Relaxed structures: Ga4N3P

In Ga4N3P, every Ga atom was replaced by Al or In. Each began in the structure of Ga4N3P, and the atoms and the lattice relaxed within its symmetry.

Ga4N3P (P3m1), relaxed in rev-vdW-DF2 (VASP):
{"group": "P3m1", "cell": {"a": 3.351, "c": 11.15}, "sites": [["Ga", "1a", 0, 0, 0.2206], ["Ga", "1a", 0, 0, 0.7609], ["Ga", "1c", "2/3", "1/3", 0.5319], ["Ga", "1c", "2/3", "1/3", 0.9906], ["N", "1a", 0, 0, 0.9375], ["N", "1c", "2/3", "1/3", 0.1675], ["N", "1c", "2/3", "1/3", 0.7078], ["P", "1a", 0, 0, 0.433]]}

Ga4N3P (P3m1), relaxed in r2SCAN+SOC (our DFT code):
{"group": "P3m1", "cell": {"a": 3.336, "c": 11.059}, "sites": [["Ga", "1a", 0, 0, 0.2204], ["Ga", "1a", 0, 0, 0.7608], ["Ga", "1c", "2/3", "1/3", 0.5318], ["Ga", "1c", "2/3", "1/3", 0.9904], ["N", "1a", 0, 0, 0.9377], ["N", "1c", "2/3", "1/3", 0.1674], ["N", "1c", "2/3", "1/3", 0.7081], ["P", "1a", 0, 0, 0.4334]]}

Ga4N3P (P3m1), relaxed in MS1 (VASP):
{"group": "P3m1", "cell": {"a": 3.342, "c": 11.054}, "sites": [["Ga", "1a", 0, 0, 0.2196], ["Ga", "1a", 0, 0, 0.761], ["Ga", "1c", "2/3", "1/3", 0.5327], ["Ga", "1c", "2/3", "1/3", 0.9886], ["N", "1a", 0, 0, 0.9375], ["N", "1c", "2/3", "1/3", 0.1667], ["N", "1c", "2/3", "1/3", 0.7091], ["P", "1a", 0, 0, 0.4349]]}

Ga4N3P (P3m1), relaxed in HSEsol (our DFT code):
{"group": "P3m1", "cell": {"a": 3.309, "c": 10.982}, "sites": [["Ga", "1a", 0, 0, 0.2198], ["Ga", "1a", 0, 0, 0.761], ["Ga", "1c", "2/3", "1/3", 0.5324], ["Ga", "1c", "2/3", "1/3", 0.9902], ["N", "1a", 0, 0, 0.9378], ["N", "1c", "2/3", "1/3", 0.1671], ["N", "1c", "2/3", "1/3", 0.7088], ["P", "1a", 0, 0, 0.4329]]}

Al4N3P (P3m1), relaxed in rev-vdW-DF2 (VASP):
{"group": "P3m1", "cell": {"a": 3.278, "c": 10.839}, "sites": [["Al", "1a", 0, 0, 0.2131], ["Al", "1a", 0, 0, 0.7629], ["Al", "1c", "2/3", "1/3", 0.5376], ["Al", "1c", "2/3", "1/3", 0.9882], ["N", "1a", 0, 0, 0.9387], ["N", "1c", "2/3", "1/3", 0.1641], ["N", "1c", "2/3", "1/3", 0.7139], ["P", "1a", 0, 0, 0.4316]]}

Al4N3P (P3m1), relaxed in r2SCAN+SOC (our DFT code):
{"group": "P3m1", "cell": {"a": 3.272, "c": 10.764}, "sites": [["Al", "1a", 0, 0, 0.2131], ["Al", "1a", 0, 0, 0.7628], ["Al", "1c", "2/3", "1/3", 0.537], ["Al", "1c", "2/3", "1/3", 0.9881], ["N", "1a", 0, 0, 0.9387], ["N", "1c", "2/3", "1/3", 0.1641], ["N", "1c", "2/3", "1/3", 0.7139], ["P", "1a", 0, 0, 0.4323]]}

Al4N3P (P3m1), relaxed in MS1 (VASP):
{"group": "P3m1", "cell": {"a": 3.282, "c": 10.763}, "sites": [["Al", "1a", 0, 0, 0.2133], ["Al", "1a", 0, 0, 0.7625], ["Al", "1c", "2/3", "1/3", 0.5366], ["Al", "1c", "2/3", "1/3", 0.988], ["N", "1a", 0, 0, 0.9387], ["N", "1c", "2/3", "1/3", 0.1642], ["N", "1c", "2/3", "1/3", 0.7137], ["P", "1a", 0, 0, 0.4329]]}

Al4N3P (P3m1), relaxed in HSEsol (our DFT code):
{"group": "P3m1", "cell": {"a": 3.256, "c": 10.692}, "sites": [["Al", "1a", 0, 0, 0.2125], ["Al", "1a", 0, 0, 0.7628], ["Al", "1c", "2/3", "1/3", 0.5373], ["Al", "1c", "2/3", "1/3", 0.9877], ["N", "1a", 0, 0, 0.939], ["N", "1c", "2/3", "1/3", 0.164], ["N", "1c", "2/3", "1/3", 0.7146], ["P", "1a", 0, 0, 0.4322]]}

Al4N3P (P3m1), relaxed in HSE06 (our DFT code):
{"group": "P3m1", "cell": {"a": 3.27, "c": 10.736}, "sites": [["Al", "1a", 0, 0, 0.2128], ["Al", "1a", 0, 0, 0.7627], ["Al", "1c", "2/3", "1/3", 0.537], ["Al", "1c", "2/3", "1/3", 0.9878], ["N", "1a", 0, 0, 0.9388], ["N", "1c", "2/3", "1/3", 0.164], ["N", "1c", "2/3", "1/3", 0.7143], ["P", "1a", 0, 0, 0.4324]]}

Al4N3P (P3m1), relaxed in LDA (CP2K):
{"group": "P3m1", "cell": {"a": 3.238, "c": 10.702}, "sites": [["Al", "1a", 0, 0, 0.2126], ["Al", "1a", 0, 0, 0.7629], ["Al", "1c", "2/3", "1/3", 0.5379], ["Al", "1c", "2/3", "1/3", 0.9879], ["N", "1a", 0, 0, 0.9388], ["N", "1c", "2/3", "1/3", 0.1639], ["N", "1c", "2/3", "1/3", 0.7142], ["P", "1a", 0, 0, 0.4318]]}

In4N3P (P3m1), relaxed in MS1 (VASP):
{"group": "P3m1", "cell": {"a": 3.697, "c": 12.189}, "sites": [["In", "1a", 0, 0, 0.2205], ["In", "1a", 0, 0, 0.7602], ["In", "1c", "2/3", "1/3", 0.5306], ["In", "1c", "2/3", "1/3", 0.9894], ["N", "1a", 0, 0, 0.939], ["N", "1c", "2/3", "1/3", 0.169], ["N", "1c", "2/3", "1/3", 0.709], ["P", "1a", 0, 0, 0.4323]]}

In4N3P (P3m1), relaxed in LDA (CP2K):
{"group": "P3m1", "cell": {"a": 3.637, "c": 12.112}, "sites": [["In", "1a", 0, 0, 0.2205], ["In", "1a", 0, 0, 0.761], ["In", "1c", "2/3", "1/3", 0.5313], ["In", "1c", "2/3", "1/3", 0.9902], ["N", "1a", 0, 0, 0.9391], ["N", "1c", "2/3", "1/3", 0.169], ["N", "1c", "2/3", "1/3", 0.7083], ["P", "1a", 0, 0, 0.4306]]}

Al4N3P (P3m1), held on the lattice of Ga4N3P, relaxed in r2SCAN (our DFT code):
{"group": "P3m1", "cell": {"a": 3.336, "c": 11.059}, "sites": [["Al", "1a", 0, 0, 0.2139], ["Al", "1a", 0, 0, 0.7632], ["Al", "1c", "2/3", "1/3", 0.5368], ["Al", "1c", "2/3", "1/3", 0.9886], ["N", "1a", 0, 0, 0.9377], ["N", "1c", "2/3", "1/3", 0.1632], ["N", "1c", "2/3", "1/3", 0.7125], ["P", "1a", 0, 0, 0.4341]]}

Al4N3P (P3m1), held on the lattice of Ga4N3P, relaxed in PBEsol (our DFT code):
{"group": "P3m1", "cell": {"a": 3.328, "c": 11.079}, "sites": [["Al", "1a", 0, 0, 0.2124], ["Al", "1a", 0, 0, 0.7636], ["Al", "1c", "2/3", "1/3", 0.5384], ["Al", "1c", "2/3", "1/3", 0.9882], ["N", "1a", 0, 0, 0.9381], ["N", "1c", "2/3", "1/3", 0.163], ["N", "1c", "2/3", "1/3", 0.7135], ["P", "1a", 0, 0, 0.4329]]}

Al4N3P (P3m1), held on the lattice of Ga4N3P, relaxed in r2SCAN+SOC (our DFT code):
{"group": "P3m1", "cell": {"a": 3.335, "c": 11.059}, "sites": [["Al", "1a", 0, 0, 0.2139], ["Al", "1a", 0, 0, 0.7632], ["Al", "1c", "2/3", "1/3", 0.5368], ["Al", "1c", "2/3", "1/3", 0.9886], ["N", "1a", 0, 0, 0.9377], ["N", "1c", "2/3", "1/3", 0.1632], ["N", "1c", "2/3", "1/3", 0.7125], ["P", "1a", 0, 0, 0.4341]]}

Al4N3P (P3m1), held on the lattice of Ga4N3P, relaxed in MS1 (VASP):
{"group": "P3m1", "cell": {"a": 3.342, "c": 11.055}, "sites": [["Al", "1a", 0, 0, 0.2143], ["Al", "1a", 0, 0, 0.7629], ["Al", "1c", "2/3", "1/3", 0.5364], ["Al", "1c", "2/3", "1/3", 0.9886], ["N", "1a", 0, 0, 0.9375], ["N", "1c", "2/3", "1/3", 0.1634], ["N", "1c", "2/3", "1/3", 0.7123], ["P", "1a", 0, 0, 0.4346]]}

Al4N3P (P3m1), held on the lattice of Ga4N3P, relaxed in HSE06 (our DFT code):
{"group": "P3m1", "cell": {"a": 3.337, "c": 11.055}, "sites": [["Al", "1a", 0, 0, 0.2139], ["Al", "1a", 0, 0, 0.7632], ["Al", "1c", "2/3", "1/3", 0.5367], ["Al", "1c", "2/3", "1/3", 0.9885], ["N", "1a", 0, 0, 0.9377], ["N", "1c", "2/3", "1/3", 0.1631], ["N", "1c", "2/3", "1/3", 0.7127], ["P", "1a", 0, 0, 0.4343]]}

Al4N3P (P3m1), held on the lattice of Ga4N3P, relaxed in LDA (CP2K):
{"group": "P3m1", "cell": {"a": 3.311, "c": 11.026}, "sites": [["Al", "1a", 0, 0, 0.2133], ["Al", "1a", 0, 0, 0.7634], ["Al", "1c", "2/3", "1/3", 0.5377], ["Al", "1c", "2/3", "1/3", 0.9884], ["N", "1a", 0, 0, 0.9377], ["N", "1c", "2/3", "1/3", 0.163], ["N", "1c", "2/3", "1/3", 0.7127], ["P", "1a", 0, 0, 0.4339]]}
